Relaxed structures: HfN

In HfN, one N atom in 16 was replaced by F, P or Se. All runs used one cell of 32 atoms, in which the atoms and the lattice relaxed.

F substituting for N in HfN (Fm-3m), 1 in 16, relaxed in r2SCAN (VASP):
{"group": "Im-3m", "cell": {"a": 9.063}, "sites": [["F", "2a", 0, 0, 0], ["Hf", "8c", 0.25, 0.25, 0.25], ["Hf", "12d", 0, 0.25, 0.5], ["Hf", "12e", 0, 0, 0.2712], ["N", "6b", 0, 0, 0.5], ["N", "24h", 0, 0.2461, 0.2461]]}

F substituting for N in HfN (Fm-3m), 1 in 16, relaxed in PBEsol (Quantum ESPRESSO):
{"group": "Im-3m", "cell": {"a": 9.032}, "sites": [["F", "2a", 0, 0, 0], ["Hf", "8c", 0.25, 0.25, 0.25], ["Hf", "12d", 0, 0.25, 0.5], ["Hf", "12e", 0, 0, 0.2697], ["N", "6b", 0, 0, 0.5], ["N", "24h", 0, 0.247, 0.247]]}

P substituting for N in HfN (Fm-3m), 1 in 16, relaxed in r2SCAN (VASP):
{"group": "Im-3m", "cell": {"a": 9.124}, "sites": [["Hf", "8c", 0.25, 0.25, 0.25], ["Hf", "12d", 0, 0.25, 0.5], ["Hf", "12e", 0, 0, 0.2641], ["N", "6b", 0, 0, 0.5], ["N", "24h", 0, 0.252, 0.252], ["P", "2a", 0, 0, 0]]}

P substituting for N in HfN (Fm-3m), 1 in 16, relaxed in PBEsol (Quantum ESPRESSO):
{"group": "Im-3m", "cell": {"a": 9.093}, "sites": [["Hf", "8c", 0.25, 0.25, 0.25], ["Hf", "12d", 0, 0.25, 0.5], ["Hf", "12e", 0, 0, 0.2643], ["N", "6b", 0, 0, 0.5], ["N", "24h", 0, 0.2517, 0.2517], ["P", "2a", 0, 0, 0]]}

Se substituting for N in HfN (Fm-3m), 1 in 16, relaxed in r2SCAN (VASP):
{"group": "Im-3m", "cell": {"a": 9.157}, "sites": [["Hf", "8c", 0.25, 0.25, 0.25], ["Hf", "12d", 0, 0.25, 0.5], ["Hf", "12e", 0, 0, 0.2744], ["N", "6b", 0, 0, 0.5], ["N", "24h", 0, 0.2496, 0.2496], ["Se", "2a", 0, 0, 0]]}

Se substituting for N in HfN (Fm-3m), 1 in 16, relaxed in PBEsol (Quantum ESPRESSO):
{"group": "Im-3m", "cell": {"a": 9.123}, "sites": [["Hf", "8c", 0.25, 0.25, 0.25], ["Hf", "12d", 0, 0.25, 0.5], ["Hf", "12e", 0, 0, 0.2733], ["N", "6b", 0, 0, 0.5], ["N", "24h", 0, 0.2498, 0.2498], ["Se", "2a", 0, 0, 0]]}
